Relaxed structures: Ir2Ni

In Ir2Ni, one Ni atom in 9 was replaced by Co, Ag or Au. All runs used one cell of 27 atoms, in which the atoms and the lattice relaxed.

Ir2Ni (I4/mmm), relaxed in PBEsol (Quantum ESPRESSO):
{"group": "I4/mmm", "cell": {"a": 2.68, "c": 10.775}, "sites": [["Ir", "4e", 0, 0, 0.3368], ["Ni", "2a", 0, 0, 0]]}

Co substituting for Ni in Ir2Ni (I4/mmm), 1 in 9, spin-polarized, relaxed in PBEsol (Quantum ESPRESSO):
{"group": "I4/mmm", "cell": {"a": 8.033, "c": 10.8}, "sites": [["Co", "2a", 0, 0, 0], ["Ir", "4e", 0, 0, 0.3377], ["Ir", "16m", 0.1662, 0.1662, 0.1635], ["Ir", "16n", 0, 0.3335, 0.3369], ["Ni", "8h", 0.1669, 0.1669, 0.5], ["Ni", "8i", 0, 0.3305, 0]]}

Ag substituting for Ni in Ir2Ni (I4/mmm), 1 in 9, relaxed in PBEsol (Quantum ESPRESSO):
{"group": "I4/mmm", "cell": {"a": 8.06, "c": 10.921}, "sites": [["Ag", "2a", 0, 0, 0], ["Ir", "4e", 0, 0, 0.3369], ["Ir", "16m", 0.1691, 0.1691, 0.1675], ["Ir", "16n", 0, 0.3336, 0.3371], ["Ni", "8h", 0.1673, 0.1673, 0.5], ["Ni", "8i", 0, 0.337, 0]]}

Au substituting for Ni in Ir2Ni (I4/mmm), 1 in 9, relaxed in PBEsol (Quantum ESPRESSO):
{"group": "I4/mmm", "cell": {"a": 8.063, "c": 10.936}, "sites": [["Au", "2a", 0, 0, 0], ["Ir", "4e", 0, 0, 0.3374], ["Ir", "16m", 0.1692, 0.1692, 0.1675], ["Ir", "16n", 0, 0.3335, 0.337], ["Ni", "8h", 0.1671, 0.1671, 0.5], ["Ni", "8i", 0, 0.3382, 0]]}

Au substituting for Ni in Ir2Ni (I4/mmm), 1 in 9, relaxed in r2SCAN (VASP):
{"group": "I4/mmm", "cell": {"a": 8.116, "c": 10.976}, "sites": [["Au", "2a", 0, 0, 0], ["Ir", "4e", 0, 0, 0.3376], ["Ir", "16m", 0.1694, 0.1694, 0.1675], ["Ir", "16n", 0, 0.3335, 0.3374], ["Ni", "8h", 0.1669, 0.1669, 0.5], ["Ni", "8i", 0, 0.3379, 0]]}
